Relaxed structures: Ga2NP

One point defect at a time was put into Ga2NP: N vacancy (site 2 of 3); Li interstitial. The perfect cell has 24 atoms. Its lattice was held, and the atoms relaxed.

A neutral N vacancy (site 2 of 3) in Ga2NP (Cm), 24-atom cell, relaxed in r2SCAN:
23
Lattice="-0.0065 -3.5104 5.7811 0.0065 -3.5104 -5.7811 9.106 1.7552 -0.0103" pbc="T T T"
P 2.206 -3.488 -5.067
Ga 5.321 -1.738 -2.943
Ga 1.741 -3.505 -2.768
Ga 8.026 -3.524 -2.682
N 0.849 -5.268 -2.18
P 4.088 -3.515 -2.169
N 0.851 -1.743 -2.176
N 7.125 -1.755 -2.133
Ga 0.983 -5.303 -0.224
Ga 6.561 -5.314 -0.176
Ga 1.015 -1.707 -0.224
Ga 6.989 -1.771 -0.139
Ga 4.473 -0.027 0.128
Ga 4.404 -3.456 0.187
P 7.971 -3.631 0.721
P 2.091 -3.516 0.687
N 5.228 -1.749 0.719
P 8.006 0.07 0.729
Ga 5.315 -1.745 2.684
Ga 1.718 -3.507 2.991
Ga 8.021 -3.502 3.096
P 4.06 -3.485 3.577
N 7.067 -1.761 3.618

A neutral N vacancy (site 2 of 3) in Ga2NP (Cm), 24-atom cell, relaxed in PBEsol:
23
Lattice="-0.006 -3.5013 5.7716 0.006 -3.5013 -5.7716 9.0967 1.7507 -0.0095" pbc="T T T"
P 2.216 -3.477 -5.052
Ga 5.317 -1.739 -2.97
Ga 1.732 -3.497 -2.757
Ga 8.011 -3.513 -2.674
N 0.844 -5.256 -2.18
P 4.075 -3.507 -2.163
N 0.848 -1.738 -2.173
N 7.114 -1.75 -2.132
Ga 0.982 -5.294 -0.226
Ga 6.544 -5.292 -0.183
Ga 1.021 -1.699 -0.223
Ga 6.987 -1.766 -0.143
Ga 4.479 -0.021 0.137
Ga 4.41 -3.459 0.192
P 7.964 -3.627 0.727
P 2.095 -3.51 0.687
N 5.229 -1.747 0.718
P 7.998 0.082 0.728
Ga 5.309 -1.741 2.678
Ga 1.712 -3.497 2.99
Ga 8.008 -3.493 3.1
P 4.051 -3.48 3.576
N 7.058 -1.754 3.613

A neutral Li interstitial in Ga2NP (Cm), 24-atom cell, relaxed in r2SCAN:
25
Lattice="-0.0065 -3.5104 5.7811 0.0065 -3.5104 -5.7811 9.106 1.7552 -0.0103" pbc="T T T"
P 2.083 -3.557 -5.04
Ga 5.45 -1.754 -3.015
Ga 1.693 -3.558 -2.696
Ga 8.028 -3.529 -2.655
P 4.101 -3.496 -2.194
N 0.858 -1.744 -2.18
N 0.836 -5.277 -2.127
N 7.167 -1.752 -2.128
Ga 0.973 -5.281 -0.182
Ga 6.831 -5.265 -0.188
Ga 6.923 -1.756 -0.161
Ga 0.93 -1.744 -0.248
Ga 4.332 -3.447 0.133
Ga 4.339 -0.061 0.135
P 2.056 -3.471 0.723
N 5.175 -1.757 0.726
N 5.09 -5.263 0.764
P 7.99 -3.535 0.751
P 7.984 0.024 0.755
Li 3.253 -5.263 1.765
Ga 5.305 -1.754 2.706
Ga 1.694 -3.464 3.071
Ga 8.033 -3.49 3.11
P 4.094 -3.523 3.588
N 7.075 -1.757 3.624

A neutral Li interstitial in Ga2NP (Cm), 24-atom cell, relaxed in PBEsol:
25
Lattice="-0.006 -3.5013 5.7716 0.006 -3.5013 -5.7716 9.0967 1.7507 -0.0095" pbc="T T T"
Ga 5.446 -1.75 -3.013
Ga 1.689 -3.549 -2.692
Ga 8.017 -3.52 -2.643
P 4.087 -3.487 -2.192
N 0.857 -1.74 -2.187
N 0.834 -5.263 -2.122
N 7.161 -1.747 -2.123
Ga 0.925 -1.738 -0.256
Ga 0.98 -5.27 -0.178
Ga 6.82 -5.251 -0.191
Ga 6.921 -1.752 -0.16
Ga 4.332 -3.44 0.135
Ga 4.341 -0.06 0.137
P 2.058 -3.454 0.722
N 5.174 -1.753 0.724
P 2.081 -0.056 0.742
N 5.084 -5.249 0.762
P 7.987 -3.53 0.755
P 7.978 0.029 0.762
Li 3.243 -5.249 1.771
Ga 5.299 -1.75 2.698
Ga 1.691 -3.454 3.064
Ga 8.02 -3.481 3.107
P 4.081 -3.514 3.581
N 7.066 -1.752 3.617
